Relaxed structures: Mg3Zn2O5

Films of Mg3Zn2O5 with (100) faces were cut to different thicknesses. Each has the bulk's composition, and bare surfaces. Indices refer to the conventional cell of the ordered crystal (C2/m). On the cubic axes of the simpler crystal in which Mg and Zn aren't told apart, (100) is of the type {211}. The in-plane lattice was held at the bulk's, and all atoms relaxed.

Mg3Zn2O5 (C2/m), relaxed in PBE (VASP):
{"group": "C2/m", "cell": {"a": 10.036, "b": 3.035, "c": 7.421, "beta": 119.58}, "sites": [["Mg", "2b", 0, 0.5, 0], ["Mg", "4i", 0.0999, 0, 0.4028], ["O", "2d", 0, 0.5, 0.5], ["O", "4i", 0.0955, 0, 0.8992], ["O", "4i", 0.1968, 0.5, 0.303], ["Zn", "4i", 0.2023, 0.5, 0.8019]]}

The (100) surface of Mg3Zn2O5 (C2/m), 4.4 Å film, relaxed in PBE (VASP):
10
Lattice="7.4214 0 0 0 3.0349 0 0 0 16.532" pbc="T T F"
Zn 0.144 0 6.756
O 3.796 0 6.812
O 1.149 1.517 7.23
Mg 4.789 1.517 7.337
Mg 2.477 0 8.266
O 6.188 0 8.266
Mg 0.165 1.517 9.195
O 3.805 1.517 9.302
O 1.158 0 9.72
Zn 4.811 0 9.776

The (100) surface of Mg3Zn2O5 (C2/m), 8.7 Å film, relaxed in PBE (VASP):
20
Lattice="7.4214 0 0 0 3.0349 0 0 0 20.8961" pbc="T T F"
O 4.02 0 6.606
Zn 0.312 0 6.762
Mg 4.951 1.517 7.289
O 1.326 1.517 7.408
Mg 2.723 0 8.048
O 6.346 0 8.151
O 3.758 1.517 9.124
Mg 0.033 1.517 9.176
O 1.214 0 10.026
Zn 4.923 0 10.076
Zn 2.508 1.517 10.82
O 6.218 1.517 10.871
Mg 7.398 0 11.72
O 3.673 0 11.772
O 1.085 1.517 12.745
Mg 4.708 1.517 12.848
O 6.105 0 13.488
Mg 2.48 0 13.608
Zn 7.119 1.517 14.134
O 3.411 1.517 14.29

The (100) surface of Mg3Zn2O5 (C2/m), 13.1 Å film, relaxed in PBE (VASP):
30
Lattice="7.4214 0 0 0 3.0349 0 0 0 25.2602" pbc="T T F"
O 3.935 0 6.649
Zn 0.258 0 6.765
Mg 4.885 1.517 7.308
O 1.266 1.517 7.407
Mg 2.642 0 8.107
O 6.288 0 8.167
Mg 0.014 1.517 9.182
O 3.733 1.517 9.165
O 1.215 0 9.969
Zn 4.926 0 10.036
Zn 2.482 1.517 10.843
O 6.227 1.517 10.876
Mg 0.032 0 11.766
O 3.734 0 11.829
O 1.243 1.517 12.63
Mg 4.954 1.517 12.63
O 6.174 0 13.431
Mg 2.454 0 13.494
Zn 0.005 1.517 14.417
O 3.681 1.517 14.384
Zn 4.983 0 15.224
O 1.272 0 15.291
Mg 2.473 1.517 16.079
O 6.175 1.517 16.095
O 3.62 0 17.093
Mg 7.266 0 17.153
O 1.221 1.517 17.853
Mg 5.023 1.517 17.952
Zn 2.229 0 18.495
O 5.974 0 18.611

The (100) surface of Mg3Zn2O5 (C2/m), 17.5 Å film, relaxed in PBE (VASP):
40
Lattice="7.4214 0 0 0 3.0349 0 0 0 29.6243" pbc="T T F"
O 3.932 0 6.644
Zn 0.25 0 6.756
Mg 4.884 1.517 7.309
O 1.26 1.517 7.401
Mg 2.636 0 8.103
O 6.284 0 8.168
Mg 0.014 1.517 9.177
O 3.733 1.517 9.157
O 1.217 0 9.96
Zn 4.926 0 10.03
Zn 2.485 1.517 10.839
O 6.231 1.517 10.881
Mg 0.038 0 11.758
O 3.741 0 11.817
O 1.244 1.517 12.617
Mg 4.948 1.517 12.631
Mg 2.464 0 13.496
O 6.181 0 13.455
Zn 0.009 1.517 14.395
O 3.682 1.517 14.359
Zn 4.955 0 15.23
O 1.281 0 15.265
Mg 2.5 1.517 16.128
O 6.205 1.517 16.169
Mg 0.015 0 16.993
O 3.72 0 17.007
O 1.223 1.517 17.807
Mg 4.926 1.517 17.866
O 6.155 0 18.743
Zn 2.479 0 18.785
Zn 0.038 1.517 19.594
O 3.747 1.517 19.665
Mg 4.95 0 20.447
O 1.231 0 20.467
Mg 2.327 1.517 21.521
O 6.101 1.517 21.456
O 3.703 0 22.224
Mg 0.08 0 22.315
Zn 4.713 1.517 22.868
O 1.032 1.517 22.98
